Relaxed structures: EuCaMn4P4

Biaxial strain was applied to EuCaMn4P4 in the (001) plane. Positive strain is tensile. Indices refer to the conventional cell of the ordered crystal (P2/m). On the hexagonal axes of the simpler crystal in which Ca and Eu aren't told apart, (001) is of the type {0001}. The atoms and the rest of the lattice relaxed, so that the only stress is the imposed one.

EuCaMn4P4 (P2/m), -1.6% biaxial strain in the (001) plane, spin-polarized, relaxed in PBE (VASP):
{"group": "P2/m", "cell": {"a": 6.474, "b": 3.74, "c": 6.865, "beta": 90.05}, "sites": [["Ca", "1a", 0, 0, 0], ["Eu", "1e", 0.5, 0.5, 0], ["Mn", "2m", 0.3335, 0, 0.6135], ["Mn", "2n", 0.1667, 0.5, 0.3862], ["P", "2m", 0.3321, 0, 0.2809], ["P", "2n", 0.1658, 0.5, 0.7175]]}

EuCaMn4P4 (P2/m), -0.8% biaxial strain in the (001) plane, spin-polarized, relaxed in PBE (VASP):
{"group": "P2/m", "cell": {"a": 6.527, "b": 3.77, "c": 6.831, "beta": 90.04}, "sites": [["Ca", "1a", 0, 0, 0], ["Eu", "1e", 0.5, 0.5, 0], ["Mn", "2m", 0.3334, 0, 0.6147], ["Mn", "2n", 0.1665, 0.5, 0.385], ["P", "2m", 0.332, 0, 0.2811], ["P", "2n", 0.1659, 0.5, 0.7174]]}

EuCaMn4P4 (P2/m), +0.8% biaxial strain in the (001) plane, spin-polarized, relaxed in PBE (VASP):
{"group": "P2/m", "cell": {"a": 6.632, "b": 3.831, "c": 6.768, "beta": 90.04}, "sites": [["Ca", "1a", 0, 0, 0], ["Eu", "1e", 0.5, 0.5, 0], ["Mn", "2m", 0.3331, 0, 0.6168], ["Mn", "2n", 0.1663, 0.5, 0.3828], ["P", "2m", 0.332, 0, 0.2811], ["P", "2n", 0.166, 0.5, 0.7175]]}

EuCaMn4P4 (P2/m), +1.6% biaxial strain in the (001) plane, spin-polarized, relaxed in PBE (VASP):
{"group": "P2/m", "cell": {"a": 6.684, "b": 3.862, "c": 6.738, "beta": 90.05}, "sites": [["Ca", "1a", 0, 0, 0], ["Eu", "1e", 0.5, 0.5, 0], ["Mn", "2m", 0.3329, 0, 0.6179], ["Mn", "2n", 0.1662, 0.5, 0.3818], ["P", "2m", 0.332, 0, 0.281], ["P", "2n", 0.166, 0.5, 0.7177]]}

EuCaMn4P4 (P2/m), +1.6% biaxial strain in the (001) plane, other dimensions held, spin-polarized, relaxed in PBE (VASP):
{"group": "P2/m", "cell": {"a": 6.684, "b": 3.862, "c": 6.799, "beta": 90.04}, "sites": [["Ca", "1a", 0, 0, 0], ["Eu", "1e", 0.5, 0.5, 0], ["Mn", "2m", 0.333, 0, 0.617], ["Mn", "2n", 0.1661, 0.5, 0.3828], ["P", "2m", 0.3321, 0, 0.282], ["P", "2n", 0.1661, 0.5, 0.7168]]}
